Relaxed structures: MgZnSSe

Biaxial strain was applied to MgZnSSe in the (001) plane. Positive strain is tensile. Indices refer to the conventional cell of the ordered crystal (Pmm2). On the tetragonal axes of the simpler crystal in which Mg and Zn aren't told apart, (001) is of the type {001}. The atoms and the rest of the lattice relaxed, so that the only stress is the imposed one.

MgZnSSe (Pmm2), relaxed in MS0 (VASP):
{"group": "Pmm2", "cell": {"a": 3.998, "b": 4.036, "c": 5.661}, "sites": [["Mg", "1d", 0.5, 0.5, 0.515], ["S", "1c", 0.5, 0, 0.7593], ["Se", "1b", 0, 0.5, 0.2365], ["Zn", "1a", 0, 0, 0.9892]]}

MgZnSSe (Pmm2), relaxed in LAK (VASP):
{"group": "Pmm2", "cell": {"a": 4.032, "b": 4.06, "c": 5.685}, "sites": [["Mg", "1d", 0.5, 0.5, 0.5149], ["S", "1c", 0.5, 0, 0.7575], ["Se", "1b", 0, 0.5, 0.2396], ["Zn", "1a", 0, 0, 0.988]]}

MgZnSSe (Pmm2), relaxed in HSE12 (VASP):
{"group": "Pmm2", "cell": {"a": 3.988, "b": 4.019, "c": 5.683}, "sites": [["Mg", "1d", 0.5, 0.5, 0.5142], ["S", "1c", 0.5, 0, 0.7592], ["Se", "1b", 0, 0.5, 0.2379], ["Zn", "1a", 0, 0, 0.9888]]}

MgZnSSe (Pmm2), relaxed in HSE06 (VASP):
{"group": "Pmm2", "cell": {"a": 3.996, "b": 4.028, "c": 5.694}, "sites": [["Mg", "1d", 0.5, 0.5, 0.5143], ["S", "1c", 0.5, 0, 0.7593], ["Se", "1b", 0, 0.5, 0.2377], ["Zn", "1a", 0, 0, 0.9887]]}

MgZnSSe (Pmm2), -1% biaxial strain in the (001) plane, relaxed in r2SCAN (VASP):
{"group": "Pmm2", "cell": {"a": 3.942, "b": 3.976, "c": 5.747}, "sites": [["Mg", "1d", 0.5, 0.5, 0.514], ["S", "1c", 0.5, 0, 0.7607], ["Se", "1b", 0, 0.5, 0.2366], ["Zn", "1a", 0, 0, 0.9887]]}

MgZnSSe (Pmm2), -1% biaxial strain in the (001) plane, relaxed in PBEsol (Quantum ESPRESSO):
{"group": "Pmm2", "cell": {"a": 3.917, "b": 3.96, "c": 5.74}, "sites": [["Mg", "1d", 0.5, 0.5, 0.5147], ["S", "1c", 0.5, 0, 0.7626], ["Se", "1b", 0, 0.5, 0.2343], ["Zn", "1a", 0, 0, 0.9884]]}

MgZnSSe (Pmm2), -1% biaxial strain in the (001) plane, relaxed in MS0 (VASP):
{"group": "Pmm2", "cell": {"a": 3.952, "b": 3.994, "c": 5.738}, "sites": [["Mg", "1d", 0.5, 0.5, 0.5145], ["S", "1c", 0.5, 0, 0.759], ["Se", "1b", 0, 0.5, 0.2364], ["Zn", "1a", 0, 0, 0.9901]]}

MgZnSSe (Pmm2), -1% biaxial strain in the (001) plane, relaxed in LAK (VASP):
{"group": "Pmm2", "cell": {"a": 3.991, "b": 4.018, "c": 5.763}, "sites": [["Mg", "1d", 0.5, 0.5, 0.5144], ["S", "1c", 0.5, 0, 0.7575], ["Se", "1b", 0, 0.5, 0.2396], ["Zn", "1a", 0, 0, 0.9886]]}

MgZnSSe (Pmm2), -1% biaxial strain in the (001) plane, relaxed in HSE12 (VASP):
{"group": "Pmm2", "cell": {"a": 3.948, "b": 3.979, "c": 5.754}, "sites": [["Mg", "1d", 0.5, 0.5, 0.5138], ["S", "1c", 0.5, 0, 0.7593], ["Se", "1b", 0, 0.5, 0.2379], ["Zn", "1a", 0, 0, 0.989]]}

MgZnSSe (Pmm2), -1% biaxial strain in the (001) plane, relaxed in HSE06 (VASP):
{"group": "Pmm2", "cell": {"a": 3.956, "b": 3.988, "c": 5.765}, "sites": [["Mg", "1d", 0.5, 0.5, 0.5139], ["S", "1c", 0.5, 0, 0.7594], ["Se", "1b", 0, 0.5, 0.2377], ["Zn", "1a", 0, 0, 0.9889]]}

MgZnSSe (Pmm2), +1% biaxial strain in the (001) plane, relaxed in r2SCAN (VASP):
{"group": "Pmm2", "cell": {"a": 4.022, "b": 4.056, "c": 5.603}, "sites": [["Mg", "1d", 0.5, 0.5, 0.5149], ["S", "1c", 0.5, 0, 0.7605], ["Se", "1b", 0, 0.5, 0.2365], ["Zn", "1a", 0, 0, 0.9881]]}

MgZnSSe (Pmm2), +1% biaxial strain in the (001) plane, relaxed in PBEsol (Quantum ESPRESSO):
{"group": "Pmm2", "cell": {"a": 3.996, "b": 4.04, "c": 5.593}, "sites": [["Mg", "1d", 0.5, 0.5, 0.5155], ["S", "1c", 0.5, 0, 0.7624], ["Se", "1b", 0, 0.5, 0.2341], ["Zn", "1a", 0, 0, 0.9881]]}

MgZnSSe (Pmm2), +1% biaxial strain in the (001) plane, relaxed in MS0 (VASP):
{"group": "Pmm2", "cell": {"a": 4.032, "b": 4.075, "c": 5.599}, "sites": [["Mg", "1d", 0.5, 0.5, 0.5158], ["S", "1c", 0.5, 0, 0.7593], ["Se", "1b", 0, 0.5, 0.2365], ["Zn", "1a", 0, 0, 0.9884]]}

MgZnSSe (Pmm2), +1% biaxial strain in the (001) plane, relaxed in LAK (VASP):
{"group": "Pmm2", "cell": {"a": 4.072, "b": 4.099, "c": 5.625}, "sites": [["Mg", "1d", 0.5, 0.5, 0.5151], ["S", "1c", 0.5, 0, 0.7572], ["Se", "1b", 0, 0.5, 0.2396], ["Zn", "1a", 0, 0, 0.9882]]}

MgZnSSe (Pmm2), +1% biaxial strain in the (001) plane, relaxed in HSE12 (VASP):
{"group": "Pmm2", "cell": {"a": 4.028, "b": 4.059, "c": 5.611}, "sites": [["Mg", "1d", 0.5, 0.5, 0.5146], ["S", "1c", 0.5, 0, 0.759], ["Se", "1b", 0, 0.5, 0.2378], ["Zn", "1a", 0, 0, 0.9886]]}

MgZnSSe (Pmm2), +1% biaxial strain in the (001) plane, relaxed in HSE06 (VASP):
{"group": "Pmm2", "cell": {"a": 4.036, "b": 4.069, "c": 5.621}, "sites": [["Mg", "1d", 0.5, 0.5, 0.5147], ["S", "1c", 0.5, 0, 0.7592], ["Se", "1b", 0, 0.5, 0.2376], ["Zn", "1a", 0, 0, 0.9885]]}

MgZnSSe (Pmm2), +2% biaxial strain in the (001) plane, relaxed in r2SCAN (VASP):
{"group": "Pmm2", "cell": {"a": 4.062, "b": 4.096, "c": 5.526}, "sites": [["Mg", "1d", 0.5, 0.5, 0.5153], ["S", "1c", 0.5, 0, 0.7603], ["Se", "1b", 0, 0.5, 0.2365], ["Zn", "1a", 0, 0, 0.988]]}

MgZnSSe (Pmm2), +2% biaxial strain in the (001) plane, relaxed in PBEsol (Quantum ESPRESSO):
{"group": "Pmm2", "cell": {"a": 4.036, "b": 4.08, "c": 5.517}, "sites": [["Mg", "1d", 0.5, 0.5, 0.5159], ["S", "1c", 0.5, 0, 0.7622], ["Se", "1b", 0, 0.5, 0.234], ["Zn", "1a", 0, 0, 0.9879]]}

MgZnSSe (Pmm2), +2% biaxial strain in the (001) plane, relaxed in MS0 (VASP):
{"group": "Pmm2", "cell": {"a": 4.072, "b": 4.115, "c": 5.538}, "sites": [["Mg", "1d", 0.5, 0.5, 0.5163], ["S", "1c", 0.5, 0, 0.7592], ["Se", "1b", 0, 0.5, 0.2365], ["Zn", "1a", 0, 0, 0.988]]}

MgZnSSe (Pmm2), +2% biaxial strain in the (001) plane, relaxed in LAK (VASP):
{"group": "Pmm2", "cell": {"a": 4.112, "b": 4.14, "c": 5.552}, "sites": [["Mg", "1d", 0.5, 0.5, 0.5153], ["S", "1c", 0.5, 0, 0.7568], ["Se", "1b", 0, 0.5, 0.2394], ["Zn", "1a", 0, 0, 0.9885]]}

MgZnSSe (Pmm2), +2% biaxial strain in the (001) plane, relaxed in HSE12 (VASP):
{"group": "Pmm2", "cell": {"a": 4.067, "b": 4.1, "c": 5.536}, "sites": [["Mg", "1d", 0.5, 0.5, 0.515], ["S", "1c", 0.5, 0, 0.7589], ["Se", "1b", 0, 0.5, 0.2378], ["Zn", "1a", 0, 0, 0.9883]]}

MgZnSSe (Pmm2), +2% biaxial strain in the (001) plane, relaxed in HSE06 (VASP):
{"group": "Pmm2", "cell": {"a": 4.076, "b": 4.109, "c": 5.539}, "sites": [["Mg", "1d", 0.5, 0.5, 0.5152], ["S", "1c", 0.5, 0, 0.759], ["Se", "1b", 0, 0.5, 0.2376], ["Zn", "1a", 0, 0, 0.9882]]}

MgZnSSe (Pmm2), +2% biaxial strain in the (001) plane, other dimensions held, relaxed in r2SCAN (VASP):
{"group": "Pmm2", "cell": {"a": 4.062, "b": 4.096, "c": 5.678}, "sites": [["Mg", "1d", 0.5, 0.5, 0.5146], ["S", "1c", 0.5, 0, 0.7605], ["Se", "1b", 0, 0.5, 0.2363], ["Zn", "1a", 0, 0, 0.9887]]}

MgZnSSe (Pmm2), +2% biaxial strain in the (001) plane, other dimensions held, relaxed in PBEsol (Quantum ESPRESSO):
{"group": "Pmm2", "cell": {"a": 4.036, "b": 4.08, "c": 5.668}, "sites": [["Mg", "1d", 0.5, 0.5, 0.5152], ["S", "1c", 0.5, 0, 0.7626], ["Se", "1b", 0, 0.5, 0.2338], ["Zn", "1a", 0, 0, 0.9884]]}

MgZnSSe (Pmm2), +2% biaxial strain in the (001) plane, other dimensions held, relaxed in MS0 (VASP):
{"group": "Pmm2", "cell": {"a": 4.072, "b": 4.115, "c": 5.671}, "sites": [["Mg", "1d", 0.5, 0.5, 0.5154], ["S", "1c", 0.5, 0, 0.7592], ["Se", "1b", 0, 0.5, 0.2364], ["Zn", "1a", 0, 0, 0.989]]}

MgZnSSe (Pmm2), +2% biaxial strain in the (001) plane, other dimensions held, relaxed in LAK (VASP):
{"group": "Pmm2", "cell": {"a": 4.112, "b": 4.14, "c": 5.686}, "sites": [["Mg", "1d", 0.5, 0.5, 0.5147], ["S", "1c", 0.5, 0, 0.757], ["Se", "1b", 0, 0.5, 0.2391], ["Zn", "1a", 0, 0, 0.9892]]}

MgZnSSe (Pmm2), +2% biaxial strain in the (001) plane, other dimensions held, relaxed in HSE12 (VASP):
{"group": "Pmm2", "cell": {"a": 4.067, "b": 4.1, "c": 5.683}, "sites": [["Mg", "1d", 0.5, 0.5, 0.5143], ["S", "1c", 0.5, 0, 0.7591], ["Se", "1b", 0, 0.5, 0.2376], ["Zn", "1a", 0, 0, 0.989]]}

MgZnSSe (Pmm2), +2% biaxial strain in the (001) plane, other dimensions held, relaxed in HSE06 (VASP):
{"group": "Pmm2", "cell": {"a": 4.076, "b": 4.109, "c": 5.694}, "sites": [["Mg", "1d", 0.5, 0.5, 0.5144], ["S", "1c", 0.5, 0, 0.7593], ["Se", "1b", 0, 0.5, 0.2374], ["Zn", "1a", 0, 0, 0.9889]]}
